Rh2Pt (Pnma)

The starting structure is a calculated one from the Open Quantum Materials Database.

Structure relaxed by r2SCAN in our DFT code. Also run on that structure: the hybrid HSE06 (our DFT code). Relaxed separately: PBEsol (our DFT code) and the machine-learned potential PET-OMat-S.

Computing times, on virtual CPUs of a shared AMD EPYC server
Method | k-points | One run
r2SCAN (our DFT code) | 6×8×4 | 1.7 min on 1 CPU
r2SCAN (VASP) | 6×8×4 | not given
PBEsol (our DFT code) | 6×8×4 | 63 s on 1 CPU
r2SCAN+SOC (our DFT code) | 6×8×4 | 89 s on 6 CPUs
HSE06 (our DFT code) | 6×8×4 | 75 s on 8 CPUs
HSE12s (our DFT code) | 6×8×4 | 77 s on 8 CPUs
PET-OMat-S | n/a | under 1 s on 1 CPU
One run is the wall time to compute the 12-atom cell from scratch, at fixed geometry with those k-points, plus any analysis of its bands, orbitals and charges, which differs between methods.

HSE06 tends to make a metal's bands too wide and its moments too large, so a GGA is often nearer to measurement. The density of states is a broadened average over interpolated bands, and can be 20% or more from the value at the Fermi level itself.

The crystal is orthorhombic (Pnma). Its primitive cell in extended XYZ format, in Å:
12
Lattice="5.438 0 0 0 3.8526 0 0 0 8.1554" pbc="T T T"
Rh 3.389 0.963 4.752
Rh 2.049 2.889 3.404
Rh 4.768 2.889 0.674
Rh 0.67 0.963 7.482
Rh 3.395 0.963 2.061
Rh 2.043 2.889 6.094
Rh 4.762 2.889 6.139
Rh 0.676 0.963 2.016
Pt 3.407 0.963 7.46
Pt 2.031 2.889 0.695
Pt 4.75 2.889 3.382
Pt 0.688 0.963 4.773

Property | Method and value
Formation energy (eV/atom) | r2SCAN gives −0.021, PBEsol gives −0.018, PET-OMat-S gives −0.025
Volume per atom (Å³) | r2SCAN gives 14.24, PBEsol gives 14.00, PET-OMat-S gives 14.54
Bulk modulus (GPa) | PBEsol gives 294, PET-OMat-S gives 244
Density of states within 0.4 eV of E_F (states/eV per atom) | r2SCAN gives 1.50, HSE06 gives 1.09, PBEsol gives 1.52
Shear modulus (GPa) | PBEsol gives 147, PET-OMat-S gives 118
Debye temperature from elasticity (K) | PBEsol gives 419, PET-OMat-S gives 379

It has no band gap in r2SCAN, and the states at the Fermi level are mainly Rh d and Pt d. It has none in HSE06 or HSE12s either.

A sample of this composition has been made, with a cell that fits Fm-3m (Yusenko et al., 2020).

At 0 K, PBEsol finds no imaginary vibration at the zone centre.